Relaxed structures: Nb2Se3

Films of Nb2Se3 with (010) faces were cut to different thicknesses. Each has the bulk's composition, and bare surfaces. The in-plane lattice was held at the bulk's, and all atoms relaxed.

Nb2Se3 (P21/m), relaxed in PBE (VASP):
{"group": "P2_1/m", "cell": {"a": 6.64, "b": 3.438, "c": 9.28, "beta": 104.01}, "sites": [["Nb", "2e", 0.1137, 0.75, 0.6355], ["Nb", "2e", 0.3175, 0.75, 0.0015], ["Se", "2e", 0.0276, 0.25, 0.8428], ["Se", "2e", 0.2706, 0.25, 0.4859], ["Se", "2e", 0.479, 0.25, 0.2031]]}

The (010) surface of Nb2Se3 (P21/m), 3.4 Å film, relaxed in PBE (VASP):
10
Lattice="9.2794 0.0003 0 -1.6076 6.4425 0 0 0 14.7186" pbc="T T F"
Se 6.473 6.181 5.741
Se 4.102 1.209 6.051
Se 0.599 3.787 6.246
Nb 6.204 0.575 7.27
Nb -0.235 1.543 7.305
Nb 7.907 4.9 7.413
Nb 1.467 5.868 7.449
Se 7.073 2.656 8.472
Se 3.57 5.234 8.668
Se 1.199 0.262 8.978

The (010) surface of Nb2Se3 (P21/m), 5.2 Å film, relaxed in PBE (VASP):
15
Lattice="9.2794 0.0003 0 -1.6076 6.4425 0 0 0 16.4372" pbc="T T F"
Se 0.619 3.345 6.021
Se 4.613 1.036 6.196
Se 7.935 0.394 6.43
Nb 8.013 4.942 6.943
Nb 1.734 5.471 6.926
Nb 5.902 0.21 8.219
Se 1.595 0.422 8.219
Nb -0.398 2.355 8.219
Se 6.546 3.296 8.219
Se 3.586 4.227 8.219
Nb 8.013 4.942 9.494
Nb 1.734 5.471 9.511
Se 7.935 0.394 10.007
Se 4.613 1.036 10.241
Se 0.619 3.345 10.416

The (010) surface of Nb2Se3 (P21/m), 6.9 Å film, relaxed in PBE (VASP):
20
Lattice="9.2794 0.0003 0 -1.6076 6.4425 0 0 0 18.1558" pbc="T T F"
Se 0.202 3.551 5.964
Se 4.169 1.01 6.119
Se 7.74 0.315 6.243
Nb 1.699 5.384 7.025
Nb 7.769 5.008 7.131
Nb 5.738 0.641 8.245
Nb 8.768 1.902 8.221
Se 3.638 4.594 8.314
Se 1.552 0.127 8.425
Se 6.547 3.222 8.359
Se 6.12 6.316 9.731
Se 4.034 1.849 9.841
Se 1.125 3.221 9.797
Nb -1.096 4.541 9.935
Nb 1.934 5.802 9.911
Nb -0.097 1.435 11.024
Nb 5.973 1.059 11.131
Se -0.068 6.128 11.912
Se 3.503 5.433 12.037
Se 7.47 2.892 12.192
